MgNb3O8 (Cm)

The starting structure is a calculated one from the Alexandria database (agm005967467).

Our DFT code relaxed the cell in r2SCAN, with our DFT code's soft PAW datasets, plane waves to 500 eV, Gaussian smearing of 0.1 eV. A copy was also relaxed with PBEsol (our DFT code), the machine-learned potential MACE-MPA-0 and the hybrid HSE06 (our DFT code).

Computing times, on virtual CPUs of a shared Intel Xeon server
Method | k-points | One run
r2SCAN (our DFT code) | 9×9×5 | 2.3 min on 2 CPUs
r2SCAN (VASP) | 9×9×5 | not given
PBEsol (our DFT code) | 9×9×5 | 1.8 min on 2 CPUs
r2SCAN (our DFT code, second run) | 9×9×5 | 98 s on 2 CPUs
HSE06 (our DFT code) | 9×9×5 | 2.9 min on 8 CPUs
MACE-MPA-0 | n/a | under 1 s on 1 CPU
PBEsol+DMFT (w2dynamics) | 10×10×6 | not given
One run is the wall time to compute the 12-atom cell from scratch, at fixed geometry with those k-points, plus any analysis of its bands, orbitals and charges, which differs between methods. DMFT's k-points and times are for primitive cells, which can have fewer atoms, and one run covers its bands and all the iterations of its loop.

HSE06 tends to make a metal's bands too wide and its moments too large, so a GGA is often nearer to measurement. The density of states is a broadened average over interpolated bands, and can be 20% or more from the value at the Fermi level itself.

The crystal is monoclinic (Cm). Its primitive cell in POSCAR format:
MgNb3O8
1.0
6.2242 -1.9701 -0.0011
6.2242 1.9701 -0.0011
-1.9405 0 6.4779
O Mg Nb
8 1 3
Direct
0.0581 0.0581 0.3033
0.1446 0.1446 0.9283
0.2534 0.2534 0.6552
0.3401 0.3401 0.3121
0.4476 0.4476 0.93
0.571 0.571 0.6186
0.8252 0.8252 0.0102
0.9323 0.9323 0.6446
0.9975 0.9975 0.0007
0.0896 0.0896 0.5744
0.2996 0.2996 0.0146
0.3998 0.3998 0.6025

Formation energy (eV/atom): r2SCAN gives −2.888, PBEsol gives −2.714, MACE-MPA-0 gives −2.757, HSE06 gives −2.739
Bulk modulus (GPa): PBEsol gives 151, MACE-MPA-0 gives 139
Density of states within 0.4 eV of E_F (states/eV per atom): r2SCAN gives 0.22, PBEsol gives 0.21, HSE06 gives 0.10
Shear modulus (GPa): PBEsol gives 55, MACE-MPA-0 gives 45

At 0 K, PBEsol finds no imaginary vibration at the zone centre.